Relaxed structures: MoCoSi

In MoCoSi, every Co atom was replaced by V, Ru or Ir. Each began in the structure of MoCoSi, and the atoms and the lattice relaxed within its symmetry.

MoCoSi (Pnma), relaxed in r2SCAN:
{"group": "Pnma", "cell": {"a": 6.019, "b": 3.586, "c": 6.879}, "sites": [["Co", "4c", 0.1442, 0.25, 0.4406], ["Mo", "4c", 0.0262, 0.25, 0.828], ["Si", "4c", 0.2258, 0.75, 0.6231]]}

MoCoSi (Pnma), relaxed in PBEsol:
{"group": "Pnma", "cell": {"a": 5.981, "b": 3.597, "c": 6.844}, "sites": [["Co", "4c", 0.1453, 0.25, 0.4405], ["Mo", "4c", 0.0257, 0.25, 0.8268], ["Si", "4c", 0.2265, 0.75, 0.623]]}

MoVSi (Pnma), relaxed in PBEsol:
{"group": "Pnma", "cell": {"a": 6.529, "b": 3.194, "c": 7.773}, "sites": [["Mo", "4c", 0.041, 0.25, 0.8437], ["Si", "4c", 0.2449, 0.75, 0.6439], ["V", "4c", 0.1294, 0.25, 0.438]]}

MoRuSi (Pnma), relaxed in PBEsol:
{"group": "Pnma", "cell": {"a": 6.09, "b": 3.845, "c": 7.062}, "sites": [["Mo", "4c", 0.0211, 0.25, 0.8172], ["Ru", "4c", 0.1469, 0.25, 0.4387], ["Si", "4c", 0.2392, 0.75, 0.6191]]}

MoIrSi (Pnma), relaxed in PBEsol:
{"group": "Pnma", "cell": {"a": 6.12, "b": 3.872, "c": 7.068}, "sites": [["Ir", "4c", 0.1457, 0.25, 0.4367], ["Mo", "4c", 0.0267, 0.25, 0.828], ["Si", "4c", 0.2422, 0.75, 0.6206]]}

MoIrSi (Pnma), held on the lattice of MoCoSi, relaxed in r2SCAN:
{"group": "Pnma", "cell": {"a": 6.019, "b": 3.586, "c": 6.88}, "sites": [["Ir", "4c", 0.1461, 0.25, 0.4372], ["Mo", "4c", 0.0268, 0.25, 0.8321], ["Si", "4c", 0.2407, 0.75, 0.6249]]}

MoIrSi (Pnma), held on the lattice of MoCoSi, relaxed in PBEsol:
{"group": "Pnma", "cell": {"a": 5.981, "b": 3.597, "c": 6.844}, "sites": [["Ir", "4c", 0.1462, 0.25, 0.4377], ["Mo", "4c", 0.0269, 0.25, 0.8307], ["Si", "4c", 0.2424, 0.75, 0.6246]]}
